Relaxed structures: BaTiO3

Biaxial strain was applied to BaTiO3 in the (001) plane. Positive strain is tensile. The atoms and the rest of the lattice relaxed, so that the only stress is the imposed one.

BaTiO3 (Amm2), -1% biaxial strain in the (001) plane, relaxed in PBE (VASP):
{"group": "Amm2", "cell": {"a": 3.942, "b": 5.749, "c": 5.89}, "sites": [["Ba", "2a", 0, 0, 0.0076], ["O", "2a", 0, 0, 0.4832], ["O", "4e", 0.5, 0.2417, 0.7321], ["Ti", "2b", 0.5, 0, 0.5249]]}

BaTiO3 (Amm2), -0.5% biaxial strain in the (001) plane, relaxed in PBE (VASP):
{"group": "Amm2", "cell": {"a": 3.962, "b": 5.778, "c": 5.874}, "sites": [["Ba", "2a", 0, 0, 0.0076], ["O", "2a", 0, 0, 0.4838], ["O", "4e", 0.5, 0.2413, 0.7318], ["Ti", "2b", 0.5, 0, 0.5249]]}

BaTiO3 (Amm2), +1% biaxial strain in the (001) plane, other dimensions held, relaxed in PBE (VASP):
{"group": "Amm2", "cell": {"a": 4.022, "b": 5.866, "c": 5.859}, "sites": [["Ba", "2a", 0, 0, 0.0085], ["O", "2a", 0, 0, 0.4846], ["O", "4e", 0.5, 0.2396, 0.7303], ["Ti", "2b", 0.5, 0, 0.5262]]}
